Relaxed structures: MgCdZn2O4

Films of MgCdZn2O4 with (010) faces were cut to different thicknesses. Each has the bulk's composition, and bare surfaces. Indices refer to the conventional cell of the ordered crystal (Amm2). The in-plane lattice was held at the bulk's, and all atoms relaxed.

The (010) surface of MgCdZn2O4 (Amm2), 3.9 Å film, relaxed in LDA (CP2K):
8
Lattice="8.2244 0 0 0 3.2968 0 0 0 15.9692" pbc="T T F"
Zn 8.121 0 6.648
O 4.276 1.648 6.589
O 1.248 0 7.985
O 6.747 0 7.985
Cd 2.736 1.648 7.985
Mg 5.598 1.648 7.985
Zn 8.121 0 9.321
O 4.276 1.648 9.38

The (010) surface of MgCdZn2O4 (Amm2), 7.9 Å film, relaxed in LDA (CP2K):
16
Lattice="8.2244 0 0 0 3.2968 0 0 0 19.8964" pbc="T T F"
O 4.472 1.648 6.527
Zn 7.946 0 6.805
Cd 2.71 1.648 7.529
O 1.288 0 7.803
Mg 5.585 1.648 8.086
O 6.681 0 8.171
Zn 0.02 0 9.474
O 4.196 1.648 9.5
Zn 4.132 0 10.422
O 0.084 1.648 10.396
O 2.569 0 11.726
Mg 1.473 1.648 11.81
O 5.4 0 12.094
Cd 6.822 1.648 12.368
Zn 3.833 0 13.091
O 0.36 1.648 13.369

The (010) surface of MgCdZn2O4 (Amm2), 11.8 Å film, relaxed in LDA (CP2K):
24
Lattice="8.2244 0 0 0 3.2968 0 0 0 23.8235" pbc="T T F"
O 4.592 1.648 6.615
Zn 7.8 0 6.889
Cd 2.74 1.648 7.5
O 1.258 0 7.711
Mg 5.558 1.648 8.277
O 6.688 0 8.392
Zn 0.191 0 9.472
O 4.012 1.648 9.513
O 0.247 1.648 10.446
Zn 3.976 0 10.502
O 2.588 0 11.912
O 5.408 0 11.912
Mg 1.602 1.648 11.912
Cd 6.745 1.648 11.912
Zn 3.976 0 13.322
O 0.247 1.648 13.378
O 4.012 1.648 14.31
Zn 0.191 0 14.352
O 6.688 0 15.432
Mg 5.558 1.648 15.546
O 1.258 0 16.112
Cd 2.74 1.648 16.323
Zn 7.8 0 16.935
O 4.592 1.648 17.209
